Monoclinic Cd2Ge2P3As from first principles

The starting structure is a calculated one from the Open Quantum Materials Database.

Structure relaxed by r2SCAN in the program VASP. Also run on that structure: the hybrid HSE06 (VASP). Relaxed separately: PBEsol (VASP) and the machine-learned potential PET-OMat-S+D3(BJ).

Computing times, on virtual CPUs of a shared Intel Xeon server
Method | k-points | One run
r2SCAN (VASP) | 5×5×5 | not given
r2SCAN (GPAW) | 5×5×5 | 2.3 min on 8 CPUs
PBEsol (VASP) | 5×5×5 | not given
r2SCAN+rVV10 (VASP) | 5×5×5 | not given
HSE06 (VASP) | 3×3×3 | not given
r2SCAN0 (VASP) | 3×3×3 | not given
PET-OMat-S+D3(BJ) | n/a | under 1 s on 1 CPU
One run is the wall time to compute the 8-atom cell from scratch, at fixed geometry with those k-points, plus any analysis of its bands, orbitals and charges, which differs between methods.

The formation energy's elemental references include orthorhombic P.

{"space_group": "C2 (No. 5)", "abc_angstrom": [12.361, 5.795, 5.836], "angles": [90, 117.7, 90], "sites": [["P", "2b", 0, 0.2731, 0.5], ["P", "4c", 0.2495, 0.2384, 0.285], ["Ge", "4c", 0.1266, 0.4863, 0.3813], ["As", "2a", 0, 0.7138, 0], ["Cd", "4c", 0.3707, 0.4988, 0.1295]]}

Cd has 1 As at 2.64 and 3 P at 2.56 to 2.58 Å; Ge has 1 As at 2.43 and 3 P at 2.34 to 2.35 Å.

At 0 K, PBEsol finds no imaginary vibration at the zone centre.

Property | r2SCAN | HSE06 | PBEsol | PET-OMat-S+D3(BJ)
Band gap (eV) | 0.93 | 1.39 | 0.53 | n/a
Formation energy (eV/atom) | −0.157 | n/a | −0.078 | −0.059
Volume per atom (Å³) | 23.13 | n/a | 22.84 | 22.95
Bulk modulus (GPa) | 71 | n/a | 70 | 67
Harmonic-mean electron mass (m_e) | 0.078 | n/a | 0.051 | n/a
Harmonic-mean hole mass (m_e) | 0.16 | n/a | 0.10 | n/a
Shear modulus (GPa) | 37 | n/a | 35 | 34

In r2SCAN the gap is direct; the valence edge is mainly P p and As p; the conduction edge is mainly P s and Ge s. r2SCAN0 typically makes a semiconductor's gap 0.7 eV too wide. The hybrid r2SCAN0 in the program VASP disagrees on the band gap, giving 2.19 eV.